Relaxed structures: Ga5As3Sb2

Films of Ga5As3Sb2 with (100) faces were cut to different thicknesses. Each has the bulk's composition, and bare surfaces. Indices refer to the conventional cell of the ordered crystal (C2). On the cubic axes of the simpler crystal in which As and Sb aren't told apart, (100) is of the type {310}. The in-plane lattice was held at the bulk's, and all atoms relaxed.

Ga5As3Sb2 (C2), relaxed in PBE (VASP):
{"group": "C2", "cell": {"a": 13.244, "b": 5.94, "c": 9.368, "beta": 134.85}, "sites": [["As", "2b", 0, 0.4512, 0.5], ["As", "4c", 0.1042, 0.9506, 0.3074], ["Ga", "2a", 0, 0.1683, 0], ["Ga", "4c", 0.0863, 0.7006, 0.7824], ["Ga", "4c", 0.1955, 0.2147, 0.5875], ["Sb", "4c", 0.1996, 0.4494, 0.1028]]}

The (100) surface of Ga5As3Sb2 (C2), 4.7 Å film, relaxed in PBE (VASP):
10
Lattice="9.3682 0 0 0 5.94 0 0 0 16.7485" pbc="T T F"
Sb 3.718 5.617 6.3
Ga 1.648 1.486 6.931
Ga 6.864 5.617 7.594
As 2.996 3.487 7.803
As 0.014 0.261 8.374
Ga 4.698 1.481 8.374
As 6.401 3.487 8.945
Ga 2.532 5.617 9.154
Ga 7.748 1.486 9.818
Sb 5.679 5.617 10.449

The (100) surface of Ga5As3Sb2 (C2), 9.4 Å film, relaxed in PBE (VASP) (doubtful):
20
Lattice="9.3682 0 0 0 5.94 0 0 0 21.443" pbc="T T F"
Ga 2.353 1.41 6.385
Sb 5.115 5.74 6.574
As 3.316 3.785 7.296
Ga 7.26 5.058 8.038
As 0.005 0.413 8.112
Ga 4.702 1.921 8.453
Ga 1.822 4.862 9.051
As 6.66 3.108 9.445
Ga 8.53 1.573 10.19
Sb 3.677 0.346 10.381
Sb 1.05 3.316 11.062
Ga 5.564 4.543 11.253
As 7.434 0.138 11.998
Ga 2.904 1.892 12.392
Ga 0.025 4.891 12.99
As 4.721 3.383 13.331
Ga 6.835 2.088 13.405
As 1.41 0.815 14.147
Sb 8.98 2.77 14.869
Ga 2.374 4.38 15.058

The (100) surface of Ga5As3Sb2 (C2), 14.1 Å film, relaxed in PBE (VASP):
30
Lattice="9.3682 0 0 0 5.94 0 0 0 26.1375" pbc="T T F"
Ga 2.303 1.385 6.393
Sb 5.094 5.741 6.535
As 3.269 3.797 7.277
Ga 7.263 5.071 7.981
As 0.035 0.363 8.155
Ga 4.695 1.96 8.389
Ga 1.848 4.804 9.135
As 6.659 3.134 9.398
Ga 8.491 1.58 10.164
Sb 3.732 0.368 10.317
Sb 0.956 3.267 11.149
Ga 5.685 4.671 11.196
As 7.509 0.268 12.062
Ga 2.854 1.817 12.337
As 4.712 3.298 13.069
Ga 0.028 4.892 13.069
Ga 6.571 1.817 13.8
As 1.916 0.268 14.076
Ga 3.739 4.671 14.942
Sb 8.468 3.267 14.988
Sb 5.693 0.368 15.821
Ga 0.934 1.58 15.973
As 2.766 3.134 16.739
Ga 7.577 4.804 17.002
Ga 4.729 1.96 17.748
As 0.021 0.363 17.983
Ga 2.162 5.071 18.156
As 6.155 3.797 18.861
Sb 4.33 5.741 19.603
Ga 7.122 1.385 19.745

The (100) surface of Ga5As3Sb2 (C2), 18.8 Å film, relaxed in PBE (VASP):
40
Lattice="9.3682 0 0 0 5.94 0 0 0 30.832" pbc="T T F"
Ga 2.291 1.373 6.409
Sb 5.098 5.737 6.522
As 3.274 3.786 7.264
Ga 7.262 5.074 7.974
As 0.028 0.372 8.168
Ga 4.702 1.947 8.383
Ga 1.848 4.801 9.115
As 6.658 3.139 9.391
Ga 8.481 1.595 10.181
Sb 3.735 0.349 10.307
Sb 0.97 3.278 11.137
Ga 5.684 4.65 11.206
As 7.482 0.278 12.07
Ga 2.87 1.821 12.312
Ga 0.024 4.926 13.031
As 4.725 3.277 13.087
Ga 6.565 1.774 13.878
As 1.916 0.293 14.05
Sb 8.506 3.279 14.932
Ga 3.706 4.68 14.906
Sb 5.617 0.309 15.9
Ga 1.048 1.71 15.926
As 2.838 3.263 16.782
Ga 7.558 4.744 16.954
As 0.03 0.307 17.745
Ga 4.731 1.956 17.801
Ga 1.884 4.791 18.52
As 6.641 3.248 18.762
Ga 8.439 1.68 19.626
Sb 3.785 0.308 19.695
Sb 1.02 3.319 20.525
Ga 5.642 4.565 20.651
As 7.465 0.169 21.441
Ga 2.906 1.831 21.717
Ga 0.052 4.917 22.449
As 4.727 3.342 22.664
Ga 6.861 2.104 22.858
As 1.48 0.816 23.568
Sb 9.025 2.767 24.31
Ga 2.463 4.343 24.423
